Relaxed structures: Zr3PtAl3Si2

In Zr3PtAl3Si2, every Pt atom was replaced by Pd, Ag or Au. Each began in the structure of Zr3PtAl3Si2, and the atoms and the lattice relaxed within its symmetry.

Zr3PtAl3Si2 (P-62m), relaxed in optB86b-vdW (VASP):
{"group": "P-62m", "cell": {"a": 6.727, "c": 3.907}, "sites": [["Al", "3g", 0, 0.7527, 0.5], ["Pt", "1a", 0, 0, 0], ["Si", "2d", "1/3", "2/3", 0.5], ["Zr", "3f", 0, 0.4196, 0]]}

Zr3PtAl3Si2 (P-62m), relaxed in vdW-DF3-opt1 (Quantum ESPRESSO):
{"group": "P-62m", "cell": {"a": 6.745, "c": 3.888}, "sites": [["Al", "3g", 0, 0.7518, 0.5], ["Pt", "1a", 0, 0, 0], ["Si", "2d", "1/3", "2/3", 0.5], ["Zr", "3f", 0, 0.4167, 0]]}

Zr3PtAl3Si2 (P-62m), relaxed in r2SCAN (our DFT code):
{"group": "P-62m", "cell": {"a": 6.732, "c": 3.906}, "sites": [["Al", "3g", 0, 0.7536, 0.5], ["Pt", "1a", 0, 0, 0], ["Si", "2d", "1/3", "2/3", 0.5], ["Zr", "3f", 0, 0.418, 0]]}

Zr3PtAl3Si2 (P-62m), relaxed in HSE06 (our DFT code):
{"group": "P-62m", "cell": {"a": 6.692, "c": 3.919}, "sites": [["Al", "3g", 0, 0.7553, 0.5], ["Pt", "1a", 0, 0, 0], ["Si", "2d", "1/3", "2/3", 0.5], ["Zr", "3f", 0, 0.4249, 0]]}

Zr3PtAl3Si2 (P-62m), relaxed in HSE12s+SOC (our DFT code):
{"group": "P-62m", "cell": {"a": 6.688, "c": 3.916}, "sites": [["Al", "3g", 0, 0.7556, 0.5], ["Pt", "1a", 0, 0, 0], ["Si", "2d", "1/3", "2/3", 0.5], ["Zr", "3f", 0, 0.4229, 0]]}

Zr3PtAl3Si2 (P-62m), relaxed in LDA (SIESTA):
{"group": "P-62m", "cell": {"a": 6.664, "c": 3.857}, "sites": [["Al", "3g", 0, 0.7519, 0.5], ["Pt", "1a", 0, 0, 0], ["Si", "2d", "1/3", "2/3", 0.5], ["Zr", "3f", 0, 0.4179, 0]]}

Zr3PdAl3Si2 (P-62m), relaxed in optB86b-vdW (VASP):
{"group": "P-62m", "cell": {"a": 6.71, "c": 3.909}, "sites": [["Al", "3g", 0, 0.7537, 0.5], ["Pd", "1a", 0, 0, 0], ["Si", "2d", "1/3", "2/3", 0.5], ["Zr", "3f", 0, 0.4229, 0]]}

Zr3PdAl3Si2 (P-62m), relaxed in vdW-DF3-opt1 (Quantum ESPRESSO):
{"group": "P-62m", "cell": {"a": 6.717, "c": 3.9}, "sites": [["Al", "3g", 0, 0.7535, 0.5], ["Pd", "1a", 0, 0, 0], ["Si", "2d", "1/3", "2/3", 0.5], ["Zr", "3f", 0, 0.4223, 0]]}

Zr3PdAl3Si2 (P-62m), relaxed in r2SCAN (our DFT code):
{"group": "P-62m", "cell": {"a": 6.707, "c": 3.916}, "sites": [["Al", "3g", 0, 0.7544, 0.5], ["Pd", "1a", 0, 0, 0], ["Si", "2d", "1/3", "2/3", 0.5], ["Zr", "3f", 0, 0.423, 0]]}

Zr3PdAl3Si2 (P-62m), relaxed in HSE06 (our DFT code):
{"group": "P-62m", "cell": {"a": 6.699, "c": 3.903}, "sites": [["Al", "3g", 0, 0.754, 0.5], ["Pd", "1a", 0, 0, 0], ["Si", "2d", "1/3", "2/3", 0.5], ["Zr", "3f", 0, 0.4233, 0]]}

Zr3PdAl3Si2 (P-62m), relaxed in HSE12s+SOC (our DFT code):
{"group": "P-62m", "cell": {"a": 6.695, "c": 3.9}, "sites": [["Al", "3g", 0, 0.754, 0.5], ["Pd", "1a", 0, 0, 0], ["Si", "2d", "1/3", "2/3", 0.5], ["Zr", "3f", 0, 0.4229, 0]]}

Zr3PdAl3Si2 (P-62m), relaxed in LDA (SIESTA):
{"group": "P-62m", "cell": {"a": 6.641, "c": 3.86}, "sites": [["Al", "3g", 0, 0.7532, 0.5], ["Pd", "1a", 0, 0, 0], ["Si", "2d", "1/3", "2/3", 0.5], ["Zr", "3f", 0, 0.4215, 0]]}

Zr3AgAl3Si2 (P-62m), relaxed in optB86b-vdW (VASP):
{"group": "P-62m", "cell": {"a": 6.862, "c": 3.821}, "sites": [["Ag", "1a", 0, 0, 0], ["Al", "3g", 0, 0.7389, 0.5], ["Si", "2d", "1/3", "2/3", 0.5], ["Zr", "3f", 0, 0.4051, 0]]}

Zr3AgAl3Si2 (P-62m), relaxed in vdW-DF3-opt1 (Quantum ESPRESSO):
{"group": "P-62m", "cell": {"a": 6.863, "c": 3.815}, "sites": [["Ag", "1a", 0, 0, 0], ["Al", "3g", 0, 0.7394, 0.5], ["Si", "2d", "1/3", "2/3", 0.5], ["Zr", "3f", 0, 0.4053, 0]]}

Zr3AgAl3Si2 (P-62m), relaxed in r2SCAN (our DFT code):
{"group": "P-62m", "cell": {"a": 6.857, "c": 3.83}, "sites": [["Ag", "1a", 0, 0, 0], ["Al", "3g", 0, 0.7394, 0.5], ["Si", "2d", "1/3", "2/3", 0.5], ["Zr", "3f", 0, 0.4048, 0]]}

Zr3AgAl3Si2 (P-62m), relaxed in HSE06 (our DFT code):
{"group": "P-62m", "cell": {"a": 6.86, "c": 3.814}, "sites": [["Ag", "1a", 0, 0, 0], ["Al", "3g", 0, 0.7382, 0.5], ["Si", "2d", "1/3", "2/3", 0.5], ["Zr", "3f", 0, 0.4027, 0]]}

Zr3AgAl3Si2 (P-62m), relaxed in HSE12s+SOC (our DFT code):
{"group": "P-62m", "cell": {"a": 6.852, "c": 3.821}, "sites": [["Ag", "1a", 0, 0, 0], ["Al", "3g", 0, 0.7384, 0.5], ["Si", "2d", "1/3", "2/3", 0.5], ["Zr", "3f", 0, 0.4039, 0]]}

Zr3AgAl3Si2 (P-62m), relaxed in LDA (SIESTA):
{"group": "P-62m", "cell": {"a": 6.777, "c": 3.78}, "sites": [["Ag", "1a", 0, 0, 0], ["Al", "3g", 0, 0.7405, 0.5], ["Si", "2d", "1/3", "2/3", 0.5], ["Zr", "3f", 0, 0.4081, 0]]}

Zr3AuAl3Si2 (P-62m), relaxed in optB86b-vdW (VASP):
{"group": "P-62m", "cell": {"a": 6.868, "c": 3.818}, "sites": [["Al", "3g", 0, 0.739, 0.5], ["Au", "1a", 0, 0, 0], ["Si", "2d", "1/3", "2/3", 0.5], ["Zr", "3f", 0, 0.4063, 0]]}

Zr3AuAl3Si2 (P-62m), relaxed in vdW-DF3-opt1 (Quantum ESPRESSO):
{"group": "P-62m", "cell": {"a": 6.872, "c": 3.812}, "sites": [["Al", "3g", 0, 0.7393, 0.5], ["Au", "1a", 0, 0, 0], ["Si", "2d", "1/3", "2/3", 0.5], ["Zr", "3f", 0, 0.4063, 0]]}

Zr3AuAl3Si2 (P-62m), relaxed in r2SCAN (our DFT code):
{"group": "P-62m", "cell": {"a": 6.866, "c": 3.824}, "sites": [["Al", "3g", 0, 0.7399, 0.5], ["Au", "1a", 0, 0, 0], ["Si", "2d", "1/3", "2/3", 0.5], ["Zr", "3f", 0, 0.4055, 0]]}

Zr3AuAl3Si2 (P-62m), relaxed in HSE06 (our DFT code):
{"group": "P-62m", "cell": {"a": 6.867, "c": 3.808}, "sites": [["Al", "3g", 0, 0.7393, 0.5], ["Au", "1a", 0, 0, 0], ["Si", "2d", "1/3", "2/3", 0.5], ["Zr", "3f", 0, 0.4032, 0]]}

Zr3AuAl3Si2 (P-62m), relaxed in HSE12s+SOC (our DFT code):
{"group": "P-62m", "cell": {"a": 6.851, "c": 3.814}, "sites": [["Al", "3g", 0, 0.7405, 0.5], ["Au", "1a", 0, 0, 0], ["Si", "2d", "1/3", "2/3", 0.5], ["Zr", "3f", 0, 0.4038, 0]]}

Zr3AuAl3Si2 (P-62m), relaxed in LDA (SIESTA):
{"group": "P-62m", "cell": {"a": 6.786, "c": 3.78}, "sites": [["Al", "3g", 0, 0.7402, 0.5], ["Au", "1a", 0, 0, 0], ["Si", "2d", "1/3", "2/3", 0.5], ["Zr", "3f", 0, 0.4089, 0]]}
